Relaxed structures: As2S3

A uniaxial stress strained a sheet of As2S3 in its plane, at right angles to a shortest lattice vector. Positive strain is tensile. The atoms and the rest of the lattice relaxed, so that the only stress is the imposed one.

A sheet of As2S3, -2% uniaxial strain in its plane, at right angles to a shortest lattice vector, relaxed in PBEsol (GPAW):
10
Lattice="11.1647 0 0 0 4.211 0 0 0 15.9192" pbc="T T F"
S 0.997 2.048 6.64
S 7.414 2.048 6.64
As 2.619 0.547 7.249
As 5.792 0.547 7.249
S 9.788 4.015 7.712
S 4.205 1.91 8.207
As 0.209 2.653 8.67
As 8.201 2.653 8.67
S 1.832 4.154 9.279
S 6.579 4.154 9.279

A sheet of As2S3, -1% uniaxial strain in its plane, at right angles to a shortest lattice vector, relaxed in PBEsol (GPAW):
10
Lattice="11.2786 0 0 0 4.1597 0 0 0 15.9192" pbc="T T F"
S 1.051 2.029 6.623
S 7.446 2.029 6.623
As 2.665 0.536 7.29
As 5.832 0.536 7.29
S 9.888 3.965 7.637
S 4.248 1.886 8.282
As 0.192 2.615 8.629
As 8.304 2.615 8.629
S 1.806 4.109 9.296
S 6.69 4.109 9.296

A sheet of As2S3, +1% uniaxial strain in its plane, at right angles to a shortest lattice vector, relaxed in PBEsol (GPAW):
10
Lattice="11.5065 0 0 0 4.0814 0 0 0 15.9192" pbc="T T F"
S 1.118 2 6.611
S 7.55 2 6.611
As 2.734 0.517 7.33
As 5.934 0.517 7.33
S 10.087 3.889 7.573
S 4.334 1.848 8.347
As 0.181 2.558 8.589
As 8.487 2.558 8.589
S 1.797 4.04 9.308
S 6.872 4.04 9.308

A sheet of As2S3, +2% uniaxial strain in its plane, at right angles to a shortest lattice vector, relaxed in PBEsol (GPAW):
10
Lattice="11.6204 0 0 0 4.0486 0 0 0 15.9192" pbc="T T F"
S 1.148 1.988 6.606
S 7.606 1.988 6.606
As 2.766 0.509 7.346
As 5.988 0.509 7.346
S 10.187 3.857 7.549
S 4.377 1.832 8.37
As 0.178 2.534 8.573
As 8.576 2.534 8.573
S 1.796 4.012 9.313
S 6.958 4.012 9.313

A sheet of As2S3, +2% uniaxial strain in its plane, at right angles to a shortest lattice vector, other dimensions held, relaxed in PBEsol (GPAW):
10
Lattice="11.6204 0 0 0 4.1192 0 0 0 15.9192" pbc="T T F"
S 1.15 2.02 6.614
S 7.603 2.02 6.614
As 2.758 0.53 7.341
As 5.996 0.53 7.341
S 10.187 3.904 7.562
S 4.377 1.845 8.357
As 0.186 2.59 8.578
As 8.568 2.59 8.578
S 1.793 4.08 9.305
S 6.961 4.08 9.305
